Hexagonal MoNi7 from first principles

The starting structure is a calculated one from the Alexandria database (agm005547963).

r2SCAN: meta-GGA DFT (our DFT code), gave the structure
HSE06: hybrid DFT (our DFT code), relaxed for itself
PBEsol: plane-wave DFT (VASP), relaxed for itself

Computing times, on virtual CPUs of a shared AMD EPYC server
Method | k-points | One run
r2SCAN (our DFT code) | 9×9×9 | 67 s on 1 CPU
r2SCAN (VASP) | 9×9×9 | not given
PBEsol (VASP) | 9×9×9 | not given
r2SCAN (our DFT code, second run) | 9×9×9 | 43 s on 1 CPU
MVS (VASP) | 9×9×9 | not given
HSE06 (our DFT code) | 7×7×7 | 56 s on 6 CPUs
HSE12s (our DFT code) | 7×7×7 | 81 s on 6 CPUs
One run is the wall time to compute the 8-atom cell from scratch, at fixed geometry with those k-points, plus any analysis of its bands, orbitals and charges, which differs between methods.

The properties listed below are for a state with no moment on Ni. HSE06 tends to make a metal's bands too wide and its moments too large, so a GGA is often nearer to measurement. The density of states is a broadened average over interpolated bands, and can be 20% or more from the value at the Fermi level itself. The k-mesh alone can make changes of about 3% in the density of states, so its trend here is hardly resolved.

data_MoNi7
_symmetry_space_group_name_H-M 'P-6m2'
_symmetry_Int_Tables_number 187
_cell_length_a 5.001
_cell_length_b 5.001
_cell_length_c 4.065
_cell_angle_alpha 90
_cell_angle_beta 90
_cell_angle_gamma 120
loop_
_atom_site_label
_atom_site_fract_x
_atom_site_fract_y
_atom_site_fract_z
Ni1 0 0 0.5
Ni2 0.1657 0.3314 0
Ni3 0.0055 0.5027 0.5
Mo1 0.6667 0.3333 0

At 0 K, HSE06 finds no imaginary vibration at the zone centre. In r2SCAN it is unstable against its elements.

Property | Method and value
Formation energy (eV/atom) | r2SCAN gives 0.060, HSE06 gives 0.228, PBEsol gives −0.017
Volume per atom (Å³) | r2SCAN gives 11.01, HSE06 gives 10.96, PBEsol gives 10.91
Bulk modulus (GPa) | HSE06 gives 232
Density of states at E_F (states/eV per atom) | r2SCAN gives 1.09, HSE06 gives 0.54, PBEsol gives 1.15
Shear modulus (GPa) | HSE06 gives 82
Debye temperature from elasticity (K) | HSE06 gives 441

It has no band gap in r2SCAN, and the states at the Fermi level are mainly Ni d. It has none in HSE06 or HSE12s either. The force field EAM disagrees on the shear modulus, giving 44 GPa.